Computed properties of Al3B4N6As (R3m)

The starting structure is that of BN (F-43m), with 3/7 of the B replaced by Al and 1/7 of the N replaced by As in one ordered arrangement.

r2SCAN: meta-GGA DFT (our DFT code), gave the structure
MACE-MPA-0: machine-learned potential, relaxed for itself
HSE06: hybrid DFT (our DFT code), relaxed for itself

Computing times, on virtual CPUs of a shared AMD EPYC server
Method | k-points | One run
r2SCAN (our DFT code) | 13×13×13 | 4 min on 1 CPU
r2SCAN (VASP) | 13×13×13 | not given
r2SCAN+SOC (our DFT code) | 13×13×13 | 1.9 min on 6 CPUs
HISS (our DFT code) | 12×12×12 | 2.2 min on 16 CPUs
HSE06 (our DFT code) | 12×12×12 | 1.7 min on 16 CPUs
MACE-MPA-0 | n/a | under 1 s on 1 CPU
One run is the wall time to compute the 14-atom cell from scratch, at fixed geometry with those k-points, plus any analysis of its bands, orbitals and charges, which differs between methods.

HSE06 tends to make a metal's bands too wide and its moments too large, so a GGA is often nearer to measurement. The density of states is a broadened average over interpolated bands, and can be 20% or more from the value at the Fermi level itself.

The crystal is trigonal (R3m). Its primitive cell in POSCAR format:
Al3B4N6As
1.0
2.9272 0 0
-1.4636 -2.535 0
0 1.69 -16.9102
B N Al As
4 6 3 1
Direct
0.9965 0.9929 0.9894
0.704 0.408 0.112
0.1479 0.2958 0.4437
0.855 0.71 0.5651
0.6738 0.3475 0.0213
0.118 0.2359 0.3539
0.825 0.6501 0.4752
0.5319 0.0638 0.5957
0.2496 0.4992 0.7488
0.9667 0.9333 0.9
0.4374 0.8748 0.3122
0.5689 0.1378 0.7067
0.2862 0.5723 0.8585
0.3893 0.7785 0.1678

At 0 K, MACE-MPA-0 finds no imaginary vibration in a supercell of 56 atoms.

Formation energy (eV/atom): r2SCAN gives −0.810, MACE-MPA-0 gives −0.717, HSE06 gives −0.733
Bulk modulus (GPa): MACE-MPA-0 gives 217
Density of states within 0.4 eV of E_F (states/eV per atom): r2SCAN gives 0.05, HSE06 gives 0.05